Relaxed structures: K2TaSbO6

In K2TaSbO6 at 9 GPa, every Ta atom was replaced by V or Bi. Each began in the structure of K2TaSbO6, and the atoms and the lattice relaxed at 9 GPa within its symmetry.

K2VSbO6 (Fm-3m), at 9 GPa, relaxed in PBE (VASP):
{"group": "Fm-3m", "cell": {"a": 7.73}, "sites": [["K", "8c", 0.25, 0.25, 0.25], ["O", "24e", 0, 0, 0.2431], ["Sb", "4b", 0, 0, 0.5], ["V", "4a", 0, 0, 0]]}

K2BiSbO6 (Fm-3m), at 9 GPa, relaxed in PBE (VASP):
{"group": "Fm-3m", "cell": {"a": 8.119}, "sites": [["Bi", "4a", 0, 0, 0], ["K", "8c", 0.25, 0.25, 0.25], ["O", "24e", 0, 0, 0.2567], ["Sb", "4b", 0, 0, 0.5]]}
